Monoclinic ZnCd2Hg3S3Te3 from first principles

This crystal was built from CdHgSTe (R3m; itself made from CdTe by substitution) by replacing 33.3% of the Cd by Zn in an ordered pattern.

Method
We optimised the atoms and lattice with plane-wave r2SCAN in our DFT code, keeping the symmetry. We then ran the hybrid r2SCANh (VASP) on the result. For comparison we relaxed it with PBEsol (our DFT code).

Computing times, on virtual CPUs of a shared Intel Xeon (Granite Rapids) server
Method | k-points | One run
r2SCAN (our DFT code) | 4×4×4 | 4 min on 2 CPUs
PBEsol (our DFT code) | 4×4×4 | 3.5 min on 1 CPU
r2SCAN+D4 (VASP) | 4×4×4 | not given
r2SCANh (VASP) | 2×2×2 | not given
One run is the wall time to compute the 12-atom cell from scratch, at fixed geometry with those k-points, plus any analysis of its bands, orbitals and charges, which differs between methods.

Spin-orbit coupling is left out of the properties listed below, though the crystal holds Hg and Te. The formation energy's elemental references include the S8 molecule. A review of the runs doubts the band gap from r2SCANh (VASP), as the k-mesh, or the interpolation on it, may be too coarse. A review of the runs doubts the band gap from r2SCANh (VASP), as the run may have ended in a false, metastable or unconverged electronic or spin state.

Structure
data_ZnCd2Hg3S3Te3
_symmetry_space_group_name_H-M 'Cm'
_symmetry_Int_Tables_number 8
_cell_length_a 7.569
_cell_length_b 13.13
_cell_length_c 7.51
_cell_angle_alpha 90
_cell_angle_beta 109.55
_cell_angle_gamma 90
loop_
_atom_site_label
_atom_site_fract_x
_atom_site_fract_y
_atom_site_fract_z
S1 0.1244 0.1678 0.8787
S2 0.6191 0 0.8536
Zn1 0.5094 0 0.5255
Cd1 0.0085 0.1675 0.5223
Te1 0.1188 0.3423 0.377
Te2 0.1423 0 0.3787
Hg1 0.9903 0 0.9794
Hg2 0.4928 0.1642 0.9785

Zn has 1 S at 2.32 and 3 Te at 2.61 to 2.62 Å; Cd has 1 S at 2.52 and 3 Te at 2.78 to 2.79 Å; Hg has 3 S at 2.63 to 2.65 and 1 Te at 2.82 to 2.83 Å.

Properties
Method | Band gap (eV) | Formation energy (eV/atom) | Volume per atom (Å³)
r2SCAN | 0.00 | −0.401 | 29.31
r2SCANh | 0.29 | n/a | n/a
PBEsol | 0.00 | −0.298 | 28.48

It has no band gap in r2SCAN.

Stability
At 0 K, r2SCAN finds no imaginary vibration at the zone centre.